Relaxed structures: RhPd3Te6

One point defect at a time was put into RhPd3Te6: Te vacancy (site 1 of 2); H interstitial. The perfect cell has 30 atoms. Its lattice was held, and the atoms relaxed.

A neutral Te vacancy (site 1 of 2) in RhPd3Te6 (R3), 30-atom cell, relaxed in PBEsol:
29
Lattice="3.5398 -6.1311 0 3.5398 6.1311 0 0 0 16.1043" pbc="T T T"
Pd 3.524 -6.099 0.09
Rh 3.53 2.089 0.35
Te 2.289 0.06 1.527
Te 5.873 2 1.591
Te 2.463 4.152 1.59
Pd 3.556 -2.005 2.701
Pd 0.034 0.011 3.132
Te 4.722 -3.96 4.251
Te 1.339 -2.069 4.316
Te 4.692 -0.112 4.309
Pd 3.567 2.012 5.486
Rh 3.597 -2.088 5.762
Te 2.386 -0.038 6.926
Te 2.423 3.967 7.023
Te 5.799 2.17 7.089
Pd 7.05 0.01 8.055
Pd 3.489 1.977 8.454
Te 4.621 -4.215 9.624
Te 4.848 -0.035 9.615
Pd 3.576 -2.06 10.816
Rh 7.024 0.07 11.128
Te 2.412 -3.997 12.241
Te 2.331 -0.159 12.151
Te 5.892 -1.991 12.272
Pd 3.517 1.971 13.377
Pd 3.529 -2.028 13.846
Te 4.574 4.006 14.898
Te 4.639 0.12 15.016
Te 1.291 2.04 14.983

A neutral H interstitial in RhPd3Te6 (R3), 30-atom cell, relaxed in PBEsol:
31
Lattice="3.5398 -6.1311 0 3.5398 6.1311 0 0 0 16.1043" pbc="T T T"
Pd 0 0 0.141
Rh 3.54 2.044 0.396
Te 2.299 0.058 1.606
Te 5.879 1.962 1.606
Te 2.441 4.111 1.606
Pd 3.54 -2.044 2.708
Pd 0 0 3.149
Te 4.692 -3.971 4.276
Te 1.294 -2.078 4.276
Te 4.633 -0.082 4.276
Pd 3.54 2.044 5.498
Rh 3.54 -2.044 5.728
Te 2.426 0.019 6.946
Te 5.851 2.091 6.946
Te 2.343 4.021 6.946
Pd 0 0 8.118
Pd 3.54 2.044 8.459
Te 4.858 0.04 9.677
Te 1.146 1.904 9.677
Te 4.616 4.187 9.677
Pd 3.54 -2.044 10.72
Rh 0 0 11.299
Te 2.351 -3.954 12.25
Te 5.788 -2.118 12.25
Te 2.48 -0.059 12.25
H 0 0 12.88
Pd 3.54 2.044 13.522
Pd 3.54 -2.044 13.841
Te 4.669 0.088 15.056
Te 1.281 2.044 15.056
Te 4.669 4 15.056
